Relaxed structures: KLiNb2O6

In KLiNb2O6, every K atom was replaced by Na, Rb or Cs. Each began in the structure of KLiNb2O6, and the atoms and the lattice relaxed within its symmetry.

RbLiNb2O6 (R32), held on the lattice of KLiNb2O6, relaxed in PBEsol (VASP):
{"group": "R32", "cell": {"a": 5.477, "c": 13.748}, "sites": [["Li", "3b", 0, 0, 0.5], ["Nb", "6c", 0, 0, 0.2486], ["O", "9d", 0, 0.5209, 0], ["O", "9e", 0, 0.415, 0.5], ["Rb", "3a", 0, 0, 0]]}
